Relaxed structures: Zn5NiO6

Shear strain was applied to Zn5NiO6 between [100] and [010]. The strain is the decrease of the right angle between them, in hundredths of a radian. Indices refer to the conventional cell of the ordered crystal (C2/m). On the cubic axes of the simpler crystal in which Zn and Ni aren't told apart, [010] is of the type <110> and [100] is of the type <211>. Only the atoms relaxed in the strained cells.

Zn5NiO6 (C2/m), spin-polarized, relaxed in HSE06:
{"group": "C2/m", "cell": {"a": 5.217, "b": 9.033, "c": 5.217, "beta": 109.49}, "sites": [["Ni", "2d", 0, 0.5, 0.5], ["O", "4i", 0.2476, 0.5, 0.2535], ["O", "8j", 0.2476, 0.335, 0.7493], ["Zn", "2a", 0, 0, 0], ["Zn", "4g", 0, 0.334, 0], ["Zn", "4h", 0, 0.1667, 0.5]]}

Zn5NiO6 (C2/m), spin-polarized, relaxed in PBEsol:
{"group": "C2/m", "cell": {"a": 5.199, "b": 9.002, "c": 5.199, "beta": 109.44}, "sites": [["Ni", "2d", 0, 0.5, 0.5], ["O", "4i", 0.2477, 0.5, 0.2544], ["O", "8j", 0.2468, 0.3353, 0.7494], ["Zn", "2a", 0, 0, 0], ["Zn", "4g", 0, 0.3346, 0], ["Zn", "4h", 0, 0.1668, 0.5]]}

Zn5NiO6 (C2/m), +1.5% shear strain between [100] and [010], spin-polarized, relaxed in HSE06:
{"group": "P-1", "cell": {"a": 5.182, "b": 5.217, "c": 5.217, "alpha": 70.51, "beta": 60.64, "gamma": 80.58}, "sites": [["Ni", "1g", 0, 0.5, 0.5], ["O", "2i", 0.0003, 0.2535, 0.2523], ["O", "2i", 0.3294, 0.749, 0.088], ["O", "2i", 0.3304, 0.2504, 0.5827], ["Zn", "1a", 0, 0, 0], ["Zn", "2i", 0.3319, 0.9998, 0.3342], ["Zn", "2i", 0.3333, 0.5, 0.8332]]}

Zn5NiO6 (C2/m), +1.5% shear strain between [100] and [010], spin-polarized, relaxed in PBEsol:
{"group": "P-1", "cell": {"a": 5.164, "b": 5.199, "c": 5.199, "alpha": 70.55, "beta": 80.61, "gamma": 60.64}, "sites": [["Ni", "1g", 0, 0.5, 0.5], ["O", "2i", 0.0007, 0.2519, 0.2544], ["O", "2i", 0.3286, 0.0891, 0.749], ["O", "2i", 0.3301, 0.582, 0.2502], ["Zn", "1a", 0, 0, 0], ["Zn", "2i", 0.3308, 0.3348, 0.9995], ["Zn", "2i", 0.3336, 0.8329, 0.5]]}

Zn5NiO6 (C2/m), +1.5% shear strain between [100] and [010], spin-polarized, relaxed in r2SCAN:
{"group": "P-1", "cell": {"a": 5.173, "b": 5.208, "c": 5.208, "alpha": 70.52, "beta": 60.64, "gamma": 80.59}, "sites": [["Ni", "1g", 0, 0.5, 0.5], ["O", "2i", 0.0004, 0.2534, 0.2518], ["O", "2i", 0.3296, 0.7492, 0.0878], ["O", "2i", 0.3307, 0.2501, 0.5826], ["Zn", "1a", 0, 0, 0], ["Zn", "2i", 0.3316, 0.9997, 0.3343], ["Zn", "2i", 0.3335, 0.5, 0.8331]]}

Zn5NiO6 (C2/m), +1.5% shear strain between [100] and [010], spin-polarized, relaxed in r2SCAN+rVV10:
{"group": "P-1", "cell": {"a": 5.157, "b": 5.191, "c": 5.191, "alpha": 70.55, "beta": 60.65, "gamma": 80.6}, "sites": [["Ni", "1g", 0, 0.5, 0.5], ["O", "2i", 0.0004, 0.2533, 0.2518], ["O", "2i", 0.3297, 0.7491, 0.0877], ["O", "2i", 0.3307, 0.2502, 0.5826], ["Zn", "1a", 0, 0, 0], ["Zn", "2i", 0.3318, 0.9997, 0.3343], ["Zn", "2i", 0.3335, 0.5, 0.8331]]}

Zn5NiO6 (C2/m), +3% shear strain between [100] and [010], spin-polarized, relaxed in HSE06:
{"group": "P-1", "cell": {"a": 5.148, "b": 5.217, "c": 5.218, "alpha": 70.5, "beta": 61.29, "gamma": 80.77}, "sites": [["Ni", "1g", 0, 0.5, 0.5], ["O", "2i", 0.0007, 0.2536, 0.252], ["O", "2i", 0.3289, 0.7487, 0.0885], ["O", "2i", 0.3309, 0.25, 0.5828], ["Zn", "1a", 0, 0, 0], ["Zn", "2i", 0.3318, 0.9994, 0.3345], ["Zn", "2i", 0.3334, 0.4999, 0.8331]]}

Zn5NiO6 (C2/m), +3% shear strain between [100] and [010], spin-polarized, relaxed in PBEsol:
{"group": "P-1", "cell": {"a": 5.13, "b": 5.199, "c": 5.199, "alpha": 70.55, "beta": 61.29, "gamma": 80.8}, "sites": [["Ni", "1g", 0, 0.5, 0.5], ["O", "2i", 0.0015, 0.2544, 0.2515], ["O", "2i", 0.3279, 0.7486, 0.0898], ["O", "2i", 0.3307, 0.2498, 0.5819], ["Zn", "1a", 0, 0, 0], ["Zn", "2i", 0.3308, 0.999, 0.335], ["Zn", "2i", 0.3336, 0.5, 0.8327]]}

Zn5NiO6 (C2/m), +3% shear strain between [100] and [010], spin-polarized, relaxed in r2SCAN:
{"group": "P-1", "cell": {"a": 5.139, "b": 5.208, "c": 5.209, "alpha": 70.51, "beta": 61.29, "gamma": 80.78}, "sites": [["Ni", "1g", 0, 0.5, 0.5], ["O", "2i", 0.0009, 0.2534, 0.2516], ["O", "2i", 0.329, 0.7488, 0.0884], ["O", "2i", 0.3313, 0.2498, 0.5826], ["Zn", "1a", 0, 0, 0], ["Zn", "2i", 0.3316, 0.9994, 0.3345], ["Zn", "2i", 0.3335, 0.5, 0.8329]]}

Zn5NiO6 (C2/m), +3% shear strain between [100] and [010], spin-polarized, relaxed in r2SCAN+rVV10:
{"group": "P-1", "cell": {"a": 5.124, "b": 5.191, "c": 5.192, "alpha": 70.54, "beta": 61.3, "gamma": 80.79}, "sites": [["Ni", "1g", 0, 0.5, 0.5], ["O", "2i", 0.0009, 0.2533, 0.2516], ["O", "2i", 0.3291, 0.7488, 0.0883], ["O", "2i", 0.3312, 0.2499, 0.5826], ["Zn", "1a", 0, 0, 0], ["Zn", "2i", 0.3317, 0.9995, 0.3344], ["Zn", "2i", 0.3335, 0.5, 0.8329]]}

Zn5NiO6 (C2/m), +4.5% shear strain between [100] and [010], spin-polarized, relaxed in HSE06:
{"group": "P-1", "cell": {"a": 5.114, "b": 5.217, "c": 5.218, "alpha": 70.5, "beta": 61.94, "gamma": 80.96}, "sites": [["Ni", "1g", 0, 0.5, 0.5], ["O", "2i", 0.001, 0.2536, 0.2518], ["O", "2i", 0.3284, 0.7484, 0.0892], ["O", "2i", 0.3313, 0.2497, 0.5828], ["Zn", "1a", 0, 0, 0], ["Zn", "2i", 0.3317, 0.9992, 0.3347], ["Zn", "2i", 0.3334, 0.4999, 0.833]]}

Zn5NiO6 (C2/m), +4.5% shear strain between [100] and [010], spin-polarized, relaxed in PBEsol:
{"group": "P-1", "cell": {"a": 5.097, "b": 5.199, "c": 5.2, "alpha": 70.55, "beta": 61.94, "gamma": 80.99}, "sites": [["Ni", "1g", 0, 0.5, 0.5], ["O", "2i", 0.0022, 0.2545, 0.251], ["O", "2i", 0.3271, 0.7481, 0.0906], ["O", "2i", 0.3313, 0.2495, 0.5817], ["Zn", "1a", 0, 0, 0], ["Zn", "2i", 0.3306, 0.9986, 0.3353], ["Zn", "2i", 0.3336, 0.5, 0.8324]]}

Zn5NiO6 (C2/m), +4.5% shear strain between [100] and [010], spin-polarized, relaxed in r2SCAN:
{"group": "P-1", "cell": {"a": 5.106, "b": 5.208, "c": 5.209, "alpha": 70.51, "beta": 61.94, "gamma": 80.97}, "sites": [["Ni", "1g", 0, 0.5, 0.5], ["O", "2i", 0.0013, 0.2534, 0.2513], ["O", "2i", 0.3284, 0.7485, 0.0891], ["O", "2i", 0.3318, 0.2495, 0.5826], ["Zn", "1a", 0, 0, 0], ["Zn", "2i", 0.3315, 0.9991, 0.3348], ["Zn", "2i", 0.3335, 0.4999, 0.8328]]}

Zn5NiO6 (C2/m), +4.5% shear strain between [100] and [010], spin-polarized, relaxed in r2SCAN+rVV10:
{"group": "P-1", "cell": {"a": 5.09, "b": 5.191, "c": 5.192, "alpha": 70.54, "beta": 61.95, "gamma": 80.99}, "sites": [["Ni", "1g", 0, 0.5, 0.5], ["O", "2i", 0.0013, 0.2534, 0.2513], ["O", "2i", 0.3285, 0.7484, 0.089], ["O", "2i", 0.3317, 0.2496, 0.5826], ["Zn", "1a", 0, 0, 0], ["Zn", "2i", 0.3316, 0.9992, 0.3346], ["Zn", "2i", 0.3335, 0.5, 0.8328]]}
